Trigonal CuBiTe2 from first principles

The starting structure is that of MnTe (F-43m), with Mn replaced by equal parts of Cu and Bi in one ordered arrangement.

Method
We optimised the atoms and lattice with plane-wave PBEsol in VASP, keeping the symmetry. For comparison we relaxed it with the machine-learned potential PET-OMat-S.

Computing times, on virtual CPUs of a shared server
Method | k-points | One run
PBEsol (VASP) | 10×10×10 | 3.7 min on 1 CPU
r2SCAN (VASP) | 10×10×10 | 11 min on 2 CPUs
PET-OMat-S | n/a | under 1 s on 1 CPU
One run is the wall time to compute the 4-atom cell from scratch, at fixed geometry with those k-points, plus any analysis of its bands, orbitals and charges, which differs between methods.

A machine-learned potential finds that this structure, once disturbed, distorts and gains at least 125 meV per atom. The density of states is a broadened average over interpolated bands, and can be 20% or more from the value at the Fermi level itself. The Fermi velocity is from interpolated bands, which at times puts it 10 to 20% too low.

Properties
Property | PBEsol | PET-OMat-S
Formation energy (eV/atom) | 0.055 | −0.004
Volume per atom (Å³) | 31.50 | 33.39
Density of states at E_F (states/eV per atom) | 0.39 | n/a
Mean Fermi velocity (10⁵ m/s) | 4.2 | n/a

It has no band gap in PBEsol, and the states at the Fermi level are mainly Te p and Cu d.

Stability
At 0 K, PET-OMat-S finds almost no stiffness against one strain. In PBEsol it is unstable against its elements.

Structure
The crystal is trigonal (R3m). Its primitive cell in fractional coordinates:
a, b, c = 4.339, 4.339, 8.125 Å; α, β, γ = 90°, 105.49°, 120°
Cu 0.0211 0.5105 0.5316
Te 0.711 0.8555 0.5666
Te 0.7934 0.3967 0.1901
Bi 0.9745 0.9872 0.9617